Relaxed structures: TaMo2CrN2

In TaMo2CrN2, one N atom in 8 (next to 4 Cr, 1 Mo and 1 Ta) was replaced by C, O or S. All runs used one cell of 24 atoms, in which the atoms and the lattice relaxed.

TaMo2CrN2 (P4mm), spin-polarized, relaxed in r2SCAN:
{"group": "P4mm", "cell": {"a": 3.058, "c": 7.622}, "sites": [["Cr", "1a", 0, 0, 0.3443], ["Mo", "1a", 0, 0, 0.9093], ["Mo", "1b", 0.5, 0.5, 0.1012], ["N", "1a", 0, 0, 0.621], ["N", "1b", 0.5, 0.5, 0.3698], ["Ta", "1b", 0.5, 0.5, 0.6545]]}

TaMo2CrN2 (P4mm), spin-polarized, relaxed in r2SCAN+rVV10:
{"group": "P4mm", "cell": {"a": 3.049, "c": 7.607}, "sites": [["Cr", "1a", 0, 0, 0.344], ["Mo", "1a", 0, 0, 0.9089], ["Mo", "1b", 0.5, 0.5, 0.1016], ["N", "1a", 0, 0, 0.6204], ["N", "1b", 0.5, 0.5, 0.3701], ["Ta", "1b", 0.5, 0.5, 0.6549]]}

C substituting for N (next to 4 Cr, 1 Mo and 1 Ta) in TaMo2CrN2 (P4mm), 1 in 8, spin-polarized, relaxed in r2SCAN:
{"group": "I4mm", "cell": {"a": 6.132, "c": 15.21}, "sites": [["C", "2a", 0, 0, 0.5682], ["Cr", "8c", 0.2492, 0.2492, 0.5767], ["Mo", "2a", 0, 0, 0.1986], ["Mo", "2a", 0, 0, 0.7015], ["Mo", "4b", 0, 0.5, 0.1995], ["Mo", "8c", 0.2491, 0.2491, 0.2949], ["N", "2a", 0, 0, 0.0649], ["N", "4b", 0, 0.5, 0.065], ["N", "8c", 0.2491, 0.2491, 0.9392], ["Ta", "2a", 0, 0, 0.4268], ["Ta", "2a", 0, 0, 0.9232], ["Ta", "4b", 0, 0.5, 0.4222]]}

C substituting for N (next to 4 Cr, 1 Mo and 1 Ta) in TaMo2CrN2 (P4mm), 1 in 8, spin-polarized, relaxed in PBEsol:
{"group": "I4mm", "cell": {"a": 6.065, "c": 15.136}, "sites": [["C", "2a", 0, 0, 0.5682], ["Cr", "8c", 0.2475, 0.2475, 0.5769], ["Mo", "2a", 0, 0, 0.1961], ["Mo", "2a", 0, 0, 0.7005], ["Mo", "4b", 0, 0.5, 0.1972], ["Mo", "8c", 0.2487, 0.2487, 0.2959], ["N", "2a", 0, 0, 0.0648], ["N", "4b", 0, 0.5, 0.065], ["N", "8c", 0.2494, 0.2494, 0.9395], ["Ta", "2a", 0, 0, 0.4267], ["Ta", "2a", 0, 0, 0.9243], ["Ta", "4b", 0, 0.5, 0.4229]]}

C substituting for N (next to 4 Cr, 1 Mo and 1 Ta) in TaMo2CrN2 (P4mm), 1 in 8, spin-polarized, relaxed in r2SCAN+rVV10:
{"group": "I4mm", "cell": {"a": 6.116, "c": 15.182}, "sites": [["C", "2a", 0, 0, 0.5681], ["Cr", "8c", 0.2492, 0.2492, 0.5769], ["Mo", "2a", 0, 0, 0.1984], ["Mo", "2a", 0, 0, 0.7014], ["Mo", "4b", 0, 0.5, 0.1993], ["Mo", "8c", 0.2491, 0.2491, 0.2951], ["N", "2a", 0, 0, 0.0648], ["N", "4b", 0, 0.5, 0.0649], ["N", "8c", 0.2491, 0.2491, 0.9394], ["Ta", "2a", 0, 0, 0.4266], ["Ta", "2a", 0, 0, 0.923], ["Ta", "4b", 0, 0.5, 0.4221]]}

O substituting for N (next to 4 Cr, 1 Mo and 1 Ta) in TaMo2CrN2 (P4mm), 1 in 8, spin-polarized, relaxed in r2SCAN:
{"group": "I4mm", "cell": {"a": 6.118, "c": 15.284}, "sites": [["Cr", "8c", 0.2446, 0.2446, 0.0789], ["Mo", "2a", 0, 0, 0.2009], ["Mo", "2a", 0, 0, 0.6993], ["Mo", "4b", 0, 0.5, 0.1995], ["Mo", "8c", 0.2489, 0.2489, 0.7958], ["N", "2a", 0, 0, 0.065], ["N", "4b", 0, 0.5, 0.0653], ["N", "8c", 0.2482, 0.2482, 0.4397], ["O", "2a", 0, 0, 0.5621], ["Ta", "2a", 0, 0, 0.4167], ["Ta", "2a", 0, 0, 0.9219], ["Ta", "4b", 0, 0.5, 0.4236]]}

O substituting for N (next to 4 Cr, 1 Mo and 1 Ta) in TaMo2CrN2 (P4mm), 1 in 8, spin-polarized, relaxed in PBEsol:
{"group": "I4mm", "cell": {"a": 6.064, "c": 15.144}, "sites": [["Cr", "8c", 0.2419, 0.2419, 0.0795], ["Mo", "2a", 0, 0, 0.1992], ["Mo", "2a", 0, 0, 0.6963], ["Mo", "4b", 0, 0.5, 0.1973], ["Mo", "8c", 0.2483, 0.2483, 0.7961], ["N", "2a", 0, 0, 0.0654], ["N", "4b", 0, 0.5, 0.0655], ["N", "8c", 0.2485, 0.2485, 0.4402], ["O", "2a", 0, 0, 0.5616], ["Ta", "2a", 0, 0, 0.4177], ["Ta", "2a", 0, 0, 0.9224], ["Ta", "4b", 0, 0.5, 0.4243]]}

O substituting for N (next to 4 Cr, 1 Mo and 1 Ta) in TaMo2CrN2 (P4mm), 1 in 8, spin-polarized, relaxed in r2SCAN+rVV10:
{"group": "I4mm", "cell": {"a": 6.104, "c": 15.251}, "sites": [["Cr", "8c", 0.2449, 0.2449, 0.0791], ["Mo", "2a", 0, 0, 0.2006], ["Mo", "2a", 0, 0, 0.6991], ["Mo", "4b", 0, 0.5, 0.1992], ["Mo", "8c", 0.249, 0.249, 0.7958], ["N", "2a", 0, 0, 0.0649], ["N", "4b", 0, 0.5, 0.0652], ["N", "8c", 0.2482, 0.2482, 0.4399], ["O", "2a", 0, 0, 0.5621], ["Ta", "2a", 0, 0, 0.4168], ["Ta", "2a", 0, 0, 0.9219], ["Ta", "4b", 0, 0.5, 0.4234]]}

S substituting for N (next to 4 Cr, 1 Mo and 1 Ta) in TaMo2CrN2 (P4mm), 1 in 8, spin-polarized, relaxed in r2SCAN:
{"group": "I4mm", "cell": {"a": 6.169, "c": 15.551}, "sites": [["Cr", "8c", 0.2358, 0.2358, 0.0793], ["Mo", "2a", 0, 0, 0.1993], ["Mo", "2a", 0, 0, 0.7114], ["Mo", "4b", 0, 0.5, 0.2007], ["Mo", "8c", 0.2496, 0.2496, 0.2959], ["N", "2a", 0, 0, 0.0631], ["N", "4b", 0, 0.5, 0.0666], ["N", "8c", 0.2497, 0.2497, 0.4368], ["S", "2a", 0, 0, 0.5651], ["Ta", "2a", 0, 0, 0.4096], ["Ta", "2a", 0, 0, 0.9196], ["Ta", "4b", 0, 0.5, 0.4246]]}

S substituting for N (next to 4 Cr, 1 Mo and 1 Ta) in TaMo2CrN2 (P4mm), 1 in 8, spin-polarized, relaxed in PBEsol:
{"group": "I4mm", "cell": {"a": 6.099, "c": 15.416}, "sites": [["Cr", "8c", 0.2342, 0.2342, 0.0796], ["Mo", "2a", 0, 0, 0.197], ["Mo", "2a", 0, 0, 0.7094], ["Mo", "4b", 0, 0.5, 0.1977], ["Mo", "8c", 0.2499, 0.2499, 0.2966], ["N", "2a", 0, 0, 0.0632], ["N", "4b", 0, 0.5, 0.0667], ["N", "8c", 0.2494, 0.2494, 0.438], ["S", "2a", 0, 0, 0.5643], ["Ta", "2a", 0, 0, 0.4096], ["Ta", "2a", 0, 0, 0.9199], ["Ta", "4b", 0, 0.5, 0.4257]]}

S substituting for N (next to 4 Cr, 1 Mo and 1 Ta) in TaMo2CrN2 (P4mm), 1 in 8, spin-polarized, relaxed in r2SCAN+rVV10:
{"group": "I4mm", "cell": {"a": 6.152, "c": 15.511}, "sites": [["Cr", "8c", 0.2359, 0.2359, 0.0793], ["Mo", "2a", 0, 0, 0.1991], ["Mo", "2a", 0, 0, 0.7111], ["Mo", "4b", 0, 0.5, 0.2004], ["Mo", "8c", 0.2497, 0.2497, 0.2961], ["N", "2a", 0, 0, 0.063], ["N", "4b", 0, 0.5, 0.0664], ["N", "8c", 0.2496, 0.2496, 0.4372], ["S", "2a", 0, 0, 0.5649], ["Ta", "2a", 0, 0, 0.4095], ["Ta", "2a", 0, 0, 0.9196], ["Ta", "4b", 0, 0.5, 0.4244]]}
